Crystal record: Y2AuCu (Amm2)

This crystal was derived from Ca2AuCu (Amm2) by replacing Ca by Y.

r2SCAN: meta-GGA DFT (our DFT code), gave the structure
PBEsol: plane-wave DFT (our DFT code), relaxed for itself

Computing times, on virtual CPUs of a shared AMD EPYC server
Method | k-points | One run
r2SCAN (our DFT code) | 9×10×10 | 1.7 min on 1 CPU
PBEsol (our DFT code) | 9×10×10 | 64 s on 1 CPU
LAK (VASP) | 9×10×10 | not given
OFR2 (VASP) | 9×10×10 | not given
HSE06 (our DFT code) | 7×8×8 | 3.4 min on 4 CPUs
HSEsol+SOC (our DFT code) | 7×8×8 | 4.3 min on 16 CPUs
One run is the wall time to compute the 4-atom cell from scratch, at fixed geometry with those k-points, plus any analysis of its bands, orbitals and charges, which differs between methods.

The plasma energy is the unscreened one, from the bands' slopes on the Fermi surface, which was sampled on a fine grid of its own, and not on the k-mesh. It is not the plasmon's energy, which is shifted by transitions between bands. Among metals that have been measured, Drude fits to optical data mostly come within 10% of such values for simple and noble metals. They are up to about 40% lower for transition metals and their compounds, and lower still for strongly correlated ones. The mean over directions is a root mean square. Spin-orbit coupling can matter with Au: in tests on metals with 5d elements, it lowered the plasma energy by 5% typically and 17% at most. The resistivity is only the part that phonons cause in a perfect, ordered crystal, by the Boltzmann equation with harmonic phonons and no thermal expansion. In tests, half of 74 compounds measured 1.1 to 2 times r2SCAN's value, or 1.2 to 2.1 times PBEsol's, in part from their defects. A quarter measured more, carbides often several times as much, and a few about a third less than was computed. Spin-orbit coupling is left out, and can matter with Au: in tests with Ta, W, Re, Ir and Pt, leaving it out put the resistivity 4 to 36% low. The mean over directions is the inverse of the mean conductivity, and is near a polycrystal's value.

The crystal is orthorhombic (Amm2). Its primitive cell in POSCAR format:
Y2AuCu
1.0
4.5465 0 0
0 1.8757 5.3447
0 -1.8757 5.3447
Y Cu Au
2 1 1
Direct
0 0.9983 0.9983
0.5 0.7203 0.7203
0 0.2802 0.2802
0.5 0.4368 0.4368

At 0 K, r2SCAN finds no imaginary vibration in a supercell of 192 atoms.

Method | Formation energy (eV/atom) | Volume per atom (Å³) | Resistivity from phonons at 300 K (mean over directions), in μΩ cm | Drude plasma energy (mean over directions), in eV
r2SCAN | −0.613 | 22.79 | 34.7 | 3.75
PBEsol | −0.567 | 22.05 | 32.4 | 3.70

It has no band gap in r2SCAN. It has none in HSE06 or HSEsol+SOC either.